Computed properties of Ni4CuAl5 (P-6m2)

This crystal was modelled from Ag4CuAl5 (P-6m2; itself made from AgAl by substitution) by replacing Ag by Ni.

Quantum ESPRESSO relaxed the cell in PBEsol, with GBRV 1.5 ultrasoft PBEsol pseudopotentials, cutoffs of 50 Ry for the orbitals and 400 Ry for the density, and Gaussian smearing of 0.1 eV. A copy was also relaxed with the machine-learned potential MACE-MPA-0.

Computing times, on virtual CPUs of a shared server
Method | k-points | One run
PBEsol (Quantum ESPRESSO) | 13×13×2 | 4.8 min on 8 CPUs
MACE-MPA-0 | n/a | under 1 s on 1 CPU
One run is the wall time to compute the 10-atom cell from scratch, at fixed geometry with those k-points, plus any analysis of its bands, orbitals and charges, which differs between methods.

The density of states is a broadened average over interpolated bands, and can be 20% or more from the value at the Fermi level itself. The properties listed below are for a state with no moment on Ni.

data_Ni4CuAl5
_symmetry_space_group_name_H-M 'P-6m2'
_symmetry_Int_Tables_number 187
_cell_length_a 2.729
_cell_length_b 2.729
_cell_length_c 19.173
_cell_angle_alpha 90
_cell_angle_beta 90
_cell_angle_gamma 120
loop_
_atom_site_label
_atom_site_fract_x
_atom_site_fract_y
_atom_site_fract_z
Al1 0 0 0.3028
Al2 0 0 0.1068
Al3 0 0 0.5
Cu1 0.6667 0.3333 0
Ni1 0.6667 0.3333 0.4014
Ni2 0.6667 0.3333 0.2041

Formation energy (eV/atom): PBEsol gives −0.395, MACE-MPA-0 gives −0.388
Volume per atom (Å³): PBEsol gives 12.37, MACE-MPA-0 gives 12.62
Bulk modulus (GPa): MACE-MPA-0 gives 130
Density of states at E_F (states/eV per atom): PBEsol gives 0.39

It has no band gap in PBEsol.

A sample of this composition has been made, with a cell that fits Pm-3m (Garcia-Galan et al., 2002).

At 0 K, MACE-MPA-0 finds no imaginary vibration in a supercell of 40 atoms.